Tetragonal VW2NbSi8 from first principles

This crystal was derived from VW2MoSi8 (P4/mmm; itself made from WMoSi4 by substitution) by replacing Mo by Nb.

How was it computed?
The geometry is from r2SCAN (our DFT code, 500 eV cutoff) under symmetry constraints. Values from the hybrid HSE06 (our DFT code) follow a separate relaxation.

Computing times, on virtual CPUs of a shared AMD EPYC server
Method | k-points | One run
r2SCAN (our DFT code) | 9×9×2 | 35 s on 1 CPU
LAK (VASP) | 9×9×2 | not given
HSE06 (our DFT code) | 9×9×2 | 44 s on 4 CPUs
One run is the wall time to compute the 12-atom cell from scratch, at fixed geometry with those k-points, plus any analysis of its bands, orbitals and charges, which differs between methods.

The resistivity is only the part that phonons cause in a perfect, ordered crystal, by the Boltzmann equation with harmonic phonons and no thermal expansion. In tests, half of 74 compounds measured 1.1 to 2 times r2SCAN's value, or 1.2 to 2.1 times PBEsol's, in part from their defects. A quarter measured more, carbides often several times as much, and a few about a third less than was computed. Spin-orbit coupling is left out, and can matter with W: in tests with Ta, W, Re, Ir and Pt, leaving it out put the resistivity 4 to 36% low. The mean over directions is the inverse of the mean conductivity, and is near a polycrystal's value. HSE06 tends to make a metal's bands too wide and its moments too large, so a GGA is often nearer to measurement.

Where are the atoms?
The crystal is tetragonal (P4/mmm). Its primitive cell in extended XYZ format, in Å:
12
Lattice="3.203 0 0 0 3.203 0 0 0 15.7863" pbc="T T T"
Si 1.601 1.601 1.387
Si 0 0 5.348
Si 0 0 2.716
Si 1.601 1.601 6.658
Si 1.601 1.601 9.128
Si 0 0 13.07
Si 0 0 10.438
Si 1.601 1.601 14.4
V 0 0 7.893
Nb 0 0 0
W 1.601 1.601 4.021
W 1.601 1.601 11.766

What is known of its stability?
At 0 K, r2SCAN finds no imaginary vibration in a supercell of 384 atoms.

What does the calculation predict?
Property | Method and value
Formation energy (eV/atom) | r2SCAN gives −0.361, HSE06 gives −0.423
Volume per atom (Å³) | r2SCAN gives 13.50, HSE06 gives 13.41
Resistivity from phonons at 300 K (mean over directions), in μΩ cm | r2SCAN gives 17.4

It has no band gap in r2SCAN. It has none in HSE06 either.